Relaxed structures: TaWMo2

The amount of Ti in TaWMo2 was varied, by putting it in place of one W atom in cells of 32 and 16 atoms. In each cell the atoms and the lattice relaxed.

TaWMo2 (P2/m), relaxed in r2SCAN (VASP):
{"group": "P2/m", "cell": {"a": 2.774, "b": 4.49, "c": 5.297, "beta": 99.91}, "sites": [["Mo", "2m", 0.2548, 0, 0.2484], ["Ta", "1f", 0, 0.5, 0.5], ["W", "1e", 0.5, 0.5, 0]]}

Ti substituting for W in TaWMo2 (P2/m), 12.5% Ti, relaxed in r2SCAN (VASP):
{"group": "C2/m", "cell": {"a": 13.981, "b": 8.965, "c": 8.305, "beta": 92.82}, "sites": [["Mo", "8j", 0.0315, 0.2488, 0.1861], ["Mo", "8j", 0.0938, 0.2501, 0.5645], ["Mo", "8j", 0.1554, 0.2511, 0.9361], ["Mo", "8j", 0.2184, 0.2504, 0.3148], ["Ta", "4i", 0.062, 0.5, 0.3733], ["Ta", "4i", 0.0623, 0, 0.3746], ["Ta", "4i", 0.1875, 0, 0.1247], ["Ta", "4i", 0.1891, 0.5, 0.1259], ["Ti", "2b", 0, 0.5, 0], ["W", "2a", 0, 0, 0], ["W", "4i", 0.1253, 0, 0.7497], ["W", "4i", 0.126, 0.5, 0.7483], ["W", "4i", 0.2499, 0.5, 0.5008]]}

Ti substituting for W in TaWMo2 (P2/m), 12.5% Ti, relaxed in PBE (VASP):
{"group": "C2/m", "cell": {"a": 14.029, "b": 8.995, "c": 8.33, "beta": 92.83}, "sites": [["Mo", "8j", 0.0314, 0.2489, 0.186], ["Mo", "8j", 0.0939, 0.25, 0.5645], ["Mo", "8j", 0.1555, 0.251, 0.9361], ["Mo", "8j", 0.2184, 0.2505, 0.3147], ["Ta", "4i", 0.062, 0.5, 0.3735], ["Ta", "4i", 0.0623, 0, 0.3746], ["Ta", "4i", 0.1875, 0, 0.1248], ["Ta", "4i", 0.1888, 0.5, 0.1257], ["Ti", "2b", 0, 0.5, 0], ["W", "2a", 0, 0, 0], ["W", "4i", 0.1254, 0, 0.7498], ["W", "4i", 0.1259, 0.5, 0.7486], ["W", "4i", 0.2499, 0.5, 0.5008]]}

Ti substituting for W in TaWMo2 (P2/m), 25% Ti, relaxed in r2SCAN (VASP):
{"group": "C2/m", "cell": {"a": 10.605, "b": 8.934, "c": 7.016, "beta": 128.58}, "sites": [["Mo", "8j", 0.0641, 0.2502, 0.3745], ["Mo", "8j", 0.1856, 0.249, 0.1222], ["Ta", "4i", 0.1261, 0.5, 0.7483], ["Ta", "4i", 0.1267, 0, 0.7496], ["Ti", "2b", 0, 0.5, 0], ["W", "2a", 0, 0, 0], ["W", "4i", 0.2487, 0, 0.4975]]}

Ti substituting for W in TaWMo2 (P2/m), 25% Ti, relaxed in PBE (VASP):
{"group": "C2/m", "cell": {"a": 10.631, "b": 8.969, "c": 7.028, "beta": 128.48}, "sites": [["Mo", "8j", 0.0641, 0.2501, 0.3745], ["Mo", "8j", 0.1856, 0.2492, 0.1225], ["Ta", "4i", 0.1259, 0.5, 0.7485], ["Ta", "4i", 0.1266, 0, 0.7497], ["Ti", "2b", 0, 0.5, 0], ["W", "2a", 0, 0, 0], ["W", "4i", 0.249, 0, 0.4979]]}
